Crystal record: CsAgSnCl6 (P312)

The starting structure is a calculated one from the Alexandria database (agm005088963).

How was it computed?
PBEsol: plane-wave DFT (our DFT code), gave the structure
HSE06: hybrid DFT (VASP), at the PBEsol geometry
MACE-MPA-0: machine-learned potential, relaxed for itself

Computing times, on virtual CPUs of a shared Intel Xeon server
Method | k-points | One run
PBEsol (our DFT code) | 4×4×3 | 94 s on 1 CPU
r2SCAN (our DFT code) | 4×4×3 | 81 s on 1 CPU
HSEsol (our DFT code) | 3×3×2 | 5.1 min on 1 CPU
HSE06 (VASP) | 3×3×2 | not given
MACE-MPA-0 | n/a | under 1 s on 1 CPU
One run is the wall time to compute the 9-atom cell from scratch, at fixed geometry with those k-points, plus any analysis of its bands, orbitals and charges, which differs between methods. Semilocal runs correct the energies, forces and stresses of HSEsol (our DFT code) for a coarse k-mesh, and a single run's time leaves them out.

Where are the atoms?
data_CsAgSnCl6
_symmetry_space_group_name_H-M 'P312'
_symmetry_Int_Tables_number 149
_cell_length_a 6.775
_cell_length_b 6.775
_cell_length_c 7.566
_cell_angle_alpha 90
_cell_angle_beta 90
_cell_angle_gamma 120
loop_
_atom_site_label
_atom_site_fract_x
_atom_site_fract_y
_atom_site_fract_z
Cl1 0.6464 0.0281 0.3119
Ag1 0.3333 0.6667 0.5
Sn1 0.6667 0.3333 0.5
Cs1 0 0 0

Cs has 6 Cl at 3.44 Å; Ag has 6 Cl at 2.71 Å; Sn has 6 Cl at 2.46 Å.

What is known of its stability?
At 0 K, PBEsol finds no imaginary vibration at the zone centre, though MACE-MPA-0 finds a vibration that is very soft or unstable.

What does the calculation predict?
Band gap (eV): PBEsol gives 1.72, HSE06 gives 3.20
Formation energy (eV/atom): PBEsol gives −1.160, MACE-MPA-0 gives −1.244
Volume per atom (Å³): PBEsol gives 33.42, MACE-MPA-0 gives 36.52
Bulk modulus (GPa): PBEsol gives 14, MACE-MPA-0 gives 10
Harmonic-mean electron mass (m_e): PBEsol gives 1.085
Shear modulus (GPa): PBEsol gives 4, MACE-MPA-0 gives 3

In PBEsol the gap is nearly direct; the valence edge is mainly Ag d and Cl p; the conduction edge is mainly Cl p and Sn s.